Relaxed structures: AgInSe2

The amount of Bi in AgInSe2 was varied, by putting it in place of one Se atom in cells of 52, 28 and 16 atoms. In each cell the atoms and the lattice relaxed.

Bi substituting for Se in AgInSe2 (R-3m), 3.85% Bi, relaxed in PBEsol:
{"group": "R3", "cell": {"a": 14.256, "c": 19.426}, "sites": [["Ag", "3a", 0, 0, 0.0009], ["Ag", "9b", 0.0231, 0.5875, 0.6656], ["Ag", "9b", 0.0553, 0.192, 0.3372], ["Ag", "9b", 0.1012, 0.3574, 0.6658], ["Ag", "9b", 0.1783, 0.1269, 0.6653], ["Bi", "3a", 0, 0, 0.2608], ["In", "3a", 0, 0, 0.4996], ["In", "9b", 0.0253, 0.5884, 0.1671], ["In", "9b", 0.0522, 0.1774, 0.8351], ["In", "9b", 0.1023, 0.3582, 0.1668], ["In", "9b", 0.1856, 0.1325, 0.1616], ["Se", "3a", 0, 0, 0.7495], ["Se", "9b", 0.0233, 0.59, 0.9172], ["Se", "9b", 0.0279, 0.5894, 0.416], ["Se", "9b", 0.0509, 0.1789, 0.5827], ["Se", "9b", 0.0536, 0.1829, 0.0805], ["Se", "9b", 0.0991, 0.3572, 0.9169], ["Se", "9b", 0.105, 0.3617, 0.4179], ["Se", "9b", 0.1797, 0.1284, 0.9175], ["Se", "9b", 0.1805, 0.1283, 0.4164]]}

Bi substituting for Se in AgInSe2 (R-3m), 7.14% Bi, relaxed in PBEsol:
{"group": "R3", "cell": {"a": 10.502, "c": 19.438}, "sites": [["Ag", "3a", 0, 0, 0.0002], ["Ag", "9b", 0.0519, 0.7956, 0.6647], ["Ag", "9b", 0.1421, 0.4312, 0.0012], ["Bi", "3a", 0, 0, 0.7385], ["In", "3a", 0, 0, 0.5013], ["In", "9b", 0.0432, 0.8085, 0.1667], ["In", "9b", 0.1371, 0.4169, 0.5022], ["Se", "3a", 0, 0, 0.2506], ["Se", "9b", 0.0427, 0.8087, 0.4163], ["Se", "9b", 0.0508, 0.812, 0.9179], ["Se", "9b", 0.1427, 0.4314, 0.7497], ["Se", "9b", 0.1439, 0.4273, 0.2511]]}

Bi substituting for Se in AgInSe2 (R-3m), 12.5% Bi, relaxed in PBEsol:
{"group": "R3m", "cell": {"a": 7.939, "c": 19.695}, "sites": [["Ag", "3a", 0, 0, 0.9959], ["Ag", "9b", 0.1822, 0.3644, 0.3352], ["Bi", "3a", 0, 0, 0.2677], ["In", "3a", 0, 0, 0.4966], ["In", "9b", 0.17, 0.34, 0.8312], ["Se", "3a", 0, 0, 0.7566], ["Se", "9b", 0.0046, 0.5023, 0.2488], ["Se", "9b", 0.1672, 0.3344, 0.0793]]}
